Relaxed structures: Ca2PtPd3Si4

One point defect at a time was put into Ca2PtPd3Si4: Pt-on-Si antisite (site 1 of 3); Ca-on-Pd antisite (4-fold site); Pt-on-Pd antisite (5-fold site). The perfect cell has 40 atoms. Its lattice was held, and the atoms relaxed.

Ca2PtPd3Si4 (P-4m2), relaxed in r2SCAN:
{"group": "P-4m2", "cell": {"a": 4.15, "c": 10.099}, "sites": [["Ca", "2g", 0, 0.5, 0.2537], ["Pd", "1a", 0, 0, 0], ["Pd", "2g", 0, 0.5, 0.6294], ["Pt", "1b", 0.5, 0.5, 0], ["Si", "1c", 0.5, 0.5, 0.5], ["Si", "1d", 0, 0, 0.5], ["Si", "2g", 0, 0.5, 0.8709]]}

Ca2PtPd3Si4 (P-4m2), relaxed in PBEsol:
{"group": "P-4m2", "cell": {"a": 4.119, "c": 10.067}, "sites": [["Ca", "2g", 0, 0.5, 0.2537], ["Pd", "1a", 0, 0, 0], ["Pd", "2g", 0, 0.5, 0.6297], ["Pt", "1b", 0.5, 0.5, 0], ["Si", "1c", 0.5, 0.5, 0.5], ["Si", "1d", 0, 0, 0.5], ["Si", "2g", 0, 0.5, 0.8693]]}

A neutral Pt-on-Si antisite (site 1 of 3) in Ca2PtPd3Si4 (P-4m2), 40-atom cell, relaxed in r2SCAN:
{"group": "I-4m2", "cell": {"a": 8.3, "c": 20.198}, "sites": [["Ca", "8i", 0, 0.2542, 0.3729], ["Ca", "8i", 0, 0.2579, 0.8721], ["Pd", "8g", 0.246, 0.246, 0.5], ["Pd", "8i", 0, 0.2305, 0.1755], ["Pd", "8i", 0, 0.2459, 0.6891], ["Pt", "2a", 0, 0, 0], ["Pt", "2b", 0, 0, 0.5], ["Pt", "2c", 0, 0.5, 0.25], ["Pt", "4f", 0, 0.5, 0.5029], ["Si", "2d", 0, 0.5, 0.75], ["Si", "4e", 0, 0, 0.249], ["Si", "8h", 0.2334, 0.2666, 0.25], ["Si", "8i", 0, 0.2481, 0.5673], ["Si", "8i", 0, 0.2508, 0.0601]]}

A neutral Pt-on-Si antisite (site 1 of 3) in Ca2PtPd3Si4 (P-4m2), 40-atom cell, relaxed in PBEsol:
{"group": "I-4m2", "cell": {"a": 8.238, "c": 20.135}, "sites": [["Ca", "8i", 0, 0.2544, 0.373], ["Ca", "8i", 0, 0.2578, 0.8722], ["Pd", "8g", 0.2458, 0.2458, 0.5], ["Pd", "8i", 0, 0.2309, 0.1757], ["Pd", "8i", 0, 0.246, 0.689], ["Pt", "2a", 0, 0, 0], ["Pt", "2b", 0, 0, 0.5], ["Pt", "2c", 0, 0.5, 0.25], ["Pt", "4f", 0, 0.5, 0.5031], ["Si", "2d", 0, 0.5, 0.75], ["Si", "4e", 0, 0, 0.2489], ["Si", "8h", 0.2336, 0.2664, 0.25], ["Si", "8i", 0, 0.248, 0.5682], ["Si", "8i", 0, 0.2509, 0.0606]]}

A neutral Ca-on-Pd antisite (4-fold site) in Ca2PtPd3Si4 (P-4m2), 40-atom cell, relaxed in r2SCAN:
{"group": "I-4m2", "cell": {"a": 8.3, "c": 20.198}, "sites": [["Ca", "2a", 0, 0, 0], ["Ca", "8i", 0, 0.245, 0.6281], ["Ca", "8i", 0, 0.2556, 0.1294], ["Pd", "2b", 0, 0, 0.5], ["Pd", "4f", 0, 0.5, 0.0034], ["Pd", "8i", 0, 0.2478, 0.8123], ["Pd", "8i", 0, 0.251, 0.3147], ["Pt", "8g", 0.2487, 0.2487, 0.5], ["Si", "2c", 0, 0.5, 0.25], ["Si", "2d", 0, 0.5, 0.75], ["Si", "4e", 0, 0, 0.252], ["Si", "8h", 0.2482, 0.2518, 0.25], ["Si", "8i", 0, 0.2481, 0.4351], ["Si", "8i", 0, 0.2815, 0.9298]]}

A neutral Ca-on-Pd antisite (4-fold site) in Ca2PtPd3Si4 (P-4m2), 40-atom cell, relaxed in PBEsol:
{"group": "I-4m2", "cell": {"a": 8.238, "c": 20.135}, "sites": [["Ca", "2a", 0, 0, 0], ["Ca", "8i", 0, 0.2452, 0.6282], ["Ca", "8i", 0, 0.2555, 0.1295], ["Pd", "2b", 0, 0, 0.5], ["Pd", "4f", 0, 0.5, 0.0044], ["Pd", "8i", 0, 0.2477, 0.8127], ["Pd", "8i", 0, 0.2508, 0.3148], ["Pt", "8g", 0.2489, 0.2489, 0.5], ["Si", "2c", 0, 0.5, 0.25], ["Si", "2d", 0, 0.5, 0.75], ["Si", "4e", 0, 0, 0.2519], ["Si", "8h", 0.2484, 0.2516, 0.25], ["Si", "8i", 0, 0.2471, 0.4342], ["Si", "8i", 0, 0.2817, 0.9297]]}

A neutral Pt-on-Pd antisite (5-fold site) in Ca2PtPd3Si4 (P-4m2), 40-atom cell, relaxed in r2SCAN:
40
Lattice="0 8.3002 0 -8.3002 0 0 4.1501 4.1501 10.0989" pbc="T T T"
Pt -6.222 2.075 0.003
Pt -2.078 2.075 0.003
Pd 0 4.151 0.003
Pd 0 8.3 0.003
Si -6.225 4.151 1.305
Si -2.075 4.151 1.305
Si -6.225 8.299 1.305
Si -2.075 8.299 1.305
Ca -4.15 2.075 2.56
Ca 0 2.075 2.571
Ca -4.15 6.225 2.561
Ca 0 6.225 2.557
Pd -6.222 4.153 3.748
Pd -2.078 4.153 3.748
Pd -6.222 8.298 3.748
Pd -2.078 8.298 3.748
Si -6.221 2.075 5.047
Si -2.079 2.075 5.047
Si 0 4.154 5.046
Si 0 8.296 5.046
Si -4.15 4.148 5.058
Si -2.073 6.225 5.057
Si 2.073 6.225 5.057
Si -4.15 8.302 5.058
Pt 0 10.375 6.341
Pd -4.15 6.225 6.359
Pd 0 6.225 6.36
Pd -4.15 10.375 6.361
Ca -2.075 4.15 7.539
Ca 2.075 4.15 7.539
Ca -2.075 8.3 7.539
Ca 2.075 8.3 7.539
Si -4.15 6.225 8.799
Si 0 6.225 8.797
Si -4.15 10.375 8.797
Si 0 10.375 8.757
Pd 0 8.308 10.093
Pt -2.068 10.375 10.09
Pt 2.068 10.375 10.09
Pd 0 12.443 10.093

A neutral Pt-on-Pd antisite (5-fold site) in Ca2PtPd3Si4 (P-4m2), 40-atom cell, relaxed in PBEsol:
40
Lattice="0 8.2376 0 -8.2376 0 0 4.1188 4.1188 10.0673" pbc="T T T"
Pt -6.177 2.059 0.003
Pt -2.061 2.059 0.003
Pd 0 4.119 0.003
Pd 0 8.238 0.003
Si -6.178 4.12 1.317
Si -2.059 4.12 1.317
Si -6.178 8.237 1.317
Si -2.059 8.237 1.317
Ca 0 6.178 2.548
Ca -4.119 2.059 2.55
Ca 0 2.059 2.565
Ca -4.119 6.178 2.554
Pd -6.175 4.122 3.732
Pd -2.063 4.122 3.732
Pd -6.175 8.235 3.732
Pd -2.063 8.235 3.732
Si -6.168 2.059 5.029
Si -2.07 2.059 5.029
Si -4.119 4.116 5.042
Si 0 4.129 5.028
Si -2.057 6.178 5.041
Si 2.057 6.178 5.041
Si -4.119 8.24 5.042
Si 0 8.228 5.028
Pd -4.119 6.178 6.341
Pd 0 6.178 6.347
Pd -4.119 10.297 6.347
Pt 0 10.297 6.32
Ca -2.06 4.119 7.515
Ca 2.06 4.119 7.515
Ca -2.06 8.237 7.515
Ca 2.06 8.237 7.515
Si 0 10.297 8.72
Si -4.119 6.178 8.754
Si 0 6.178 8.755
Si -4.119 10.297 8.756
Pd 0 8.244 10.063
Pt -2.053 10.297 10.06
Pt 2.053 10.297 10.06
Pd 0 12.35 10.063
